Computed properties of Sr4Pb4S4Te3Se (R3m)

Sr4Pb4S4Te3Se was derived from SrCaSSe (R3m) by replacing Ca by Pb, then replacing 75% of the Se by Te in an ordered pattern.

Structure relaxed by HSE06 in the program VASP. Relaxed separately: r2SCAN (VASP) and the machine-learned potential MACE-MPA-0.

Computing times, on virtual CPUs of a shared Intel Xeon server
Method | k-points | One run
HSE06 (VASP) | 2×2×2 | 4.4 min on 12 CPUs
r2SCAN (VASP) | 4×4×4 | 3.4 min on 6 CPUs
mBJ (VASP) | 4×4×4 | 7.6 min on 2 CPUs
OFR2 (VASP) | 4×4×4 | 6.6 min on 2 CPUs
LC-ωPBE (VASP) | 2×2×2 | 4.6 min on 12 CPUs
MACE-MPA-0 | n/a | under 1 s on 1 CPU
One run is the wall time to compute the 16-atom cell from scratch, at fixed geometry with those k-points, plus any analysis of its bands, orbitals and charges, which differs between methods. Semilocal runs correct the energies, forces and stresses of HSE06 (VASP) for a coarse k-mesh, and a single run's time leaves them out.

Spin-orbit coupling is left out of the properties listed below, though the crystal holds Pb and Te. The formation energy's elemental references include the S8 molecule. The HSE06 k-mesh is coarse, which can put its gap about 0.05 eV off.

{"space_group": "R3m (No. 160, hexagonal axes)", "abc_angstrom": [8.855, 8.855, 21.828], "angles": [90, 90, 120], "sites": [["S", "9b", 0.0001, 0.5001, 0.2441], ["S", "3a", 0, 0, 0.2452], ["Pb", "9b", 0.1707, 0.3414, 0.3264], ["Pb", "3a", 0, 0, 0.9906], ["Te", "9b", 0.1666, 0.3332, 0.0769], ["Se", "3a", 0, 0, 0.7457], ["Sr", "9b", 0.3382, 0.1691, 0.1728], ["Sr", "3a", 0, 0, 0.5079]]}

Band gap (eV): HSE06 gives 2.28, r2SCAN gives 2.03
Formation energy (eV/atom): HSE06 gives −1.307, r2SCAN gives −1.414, MACE-MPA-0 gives −1.223
Volume per atom (Å³): HSE06 gives 30.88, r2SCAN gives 31.03, MACE-MPA-0 gives 31.45
Bulk modulus (GPa): MACE-MPA-0 gives 37

In HSE06 the gap is direct in this ordered cell; the valence edge is mainly Te p, S p and Pb s. LC-ωPBE typically makes a semiconductor's gap 4.5 eV too wide. The hybrid LC-ωPBE in the program VASP disagrees on the band gap, giving 6.42 eV.

At 0 K, MACE-MPA-0 finds no imaginary vibration at the zone centre. Its HSE06 energy of mixing from SrPbSSe and SrPbSTe in the R3m structure is +8 meV/atom.